Relaxed structures: GePbCSn

Biaxial strain was applied to GePbCSn in the (001) plane. Positive strain is tensile. Indices refer to the conventional cell of the ordered crystal (P-4m2). The atoms and the rest of the lattice relaxed, so that the only stress is the imposed one.

GePbCSn (P-4m2), -0.8% biaxial strain in the (001) plane, relaxed in PBE (VASP):
{"group": "P-4m2", "cell": {"a": 3.992, "c": 12.085}, "sites": [["C", "2g", 0, 0.5, 0.4062], ["Ge", "2g", 0, 0.5, 0.8597], ["Pb", "2e", 0, 0, 0.2978], ["Sn", "1b", 0.5, 0.5, 0], ["Sn", "1c", 0.5, 0.5, 0.5]]}

GePbCSn (P-4m2), -1.6% biaxial strain in the (001) plane, relaxed in PBE (VASP):
{"group": "P-4m2", "cell": {"a": 3.96, "c": 12.198}, "sites": [["C", "2g", 0, 0.5, 0.4059], ["Ge", "2g", 0, 0.5, 0.8599], ["Pb", "2e", 0, 0, 0.2975], ["Sn", "1b", 0.5, 0.5, 0], ["Sn", "1c", 0.5, 0.5, 0.5]]}

GePbCSn (P-4m2), -2.4% biaxial strain in the (001) plane, relaxed in PBE (VASP):
{"group": "P-4m2", "cell": {"a": 3.928, "c": 12.303}, "sites": [["C", "2g", 0, 0.5, 0.4057], ["Ge", "2g", 0, 0.5, 0.8602], ["Pb", "2e", 0, 0, 0.2972], ["Sn", "1b", 0.5, 0.5, 0], ["Sn", "1c", 0.5, 0.5, 0.5]]}

GePbCSn (P-4m2), -2.4% biaxial strain in the (001) plane, other dimensions held, relaxed in PBE (VASP):
{"group": "P-4m2", "cell": {"a": 3.928, "c": 11.959}, "sites": [["C", "2g", 0, 0.5, 0.4058], ["Ge", "2g", 0, 0.5, 0.8594], ["Pb", "2e", 0, 0, 0.2972], ["Sn", "1b", 0.5, 0.5, 0], ["Sn", "1c", 0.5, 0.5, 0.5]]}
